Computed properties of Sn2BiTeSe3 (C2)

Sn2BiTeSe3 was derived from Sn2SbSe4 (Fdd2) by replacing 25% of the Se by Te in an ordered pattern, then replacing Sb by Bi.

How was it computed?
We optimised the atoms and lattice with plane-wave r2SCAN in VASP, keeping the symmetry. We then ran the hybrid HSE06 (VASP) on the result. For comparison we relaxed it with PBEsol (GPAW).

Computing times, on virtual CPUs of a shared Intel Xeon server
Method | k-points | One run
r2SCAN (VASP) | 5×5×5 | not given
r2SCAN (GPAW) | 5×5×5 | 13 min on 8 CPUs
PBEsol (GPAW) | 5×5×5 | 5.2 min on 8 CPUs
v2-sregTM (VASP) | 5×5×5 | not given
HSE06 (VASP) | 6×6×6 | not given
One run is the wall time to compute the 14-atom cell from scratch, at fixed geometry with those k-points, plus any analysis of its bands, orbitals and charges, which differs between methods. HSE06 (VASP) takes its exact exchange from every second k-point along each axis.

HSE06 tends to make a metal's bands too wide and its moments too large, so a GGA is often nearer to measurement. The density of states is a broadened average over interpolated bands, and can be 20% or more from the value at the Fermi level itself.

What does the calculation predict?
Formation energy (eV/atom): r2SCAN gives −0.313, PBEsol gives −0.292
Volume per atom (Å³): r2SCAN gives 30.78, PBEsol gives 29.39
Density of states within 0.4 eV of E_F (states/eV per atom): r2SCAN gives 0.27, HSE06 gives 0.23, PBEsol gives 0.33

It has no band gap in r2SCAN, and the states at the Fermi level are mainly Se p and Sn s. It has none in HSE06 either.

What is known of its stability?
At 0 K, the machine-learned potential SevenNet-0 finds no imaginary vibration in a supercell of 56 atoms.

Where are the atoms?
The crystal is monoclinic (C2). Its primitive cell in POSCAR format:
Sn2BiTeSe3
1.0
0.0408 7.3453 4.1033
7.1483 0.0366 4.1033
7.1892 7.3819 0
Se Te Sn Bi
6 2 4 2
Direct
0.294 0.1898 0.0329
0.1898 0.294 0.4834
0.7646 0.1957 0.0608
0.1957 0.7646 0.9789
0.2868 0.7148 0.5198
0.7148 0.2868 0.4786
0.7712 0.7138 0.5575
0.7138 0.7712 0.9575
0.7409 0.2486 0.7819
0.2486 0.7409 0.2285
0.0435 0.4679 0.9443
0.4679 0.0435 0.5443
0.7658 0.7658 0.2342
0.0447 0.0447 0.4553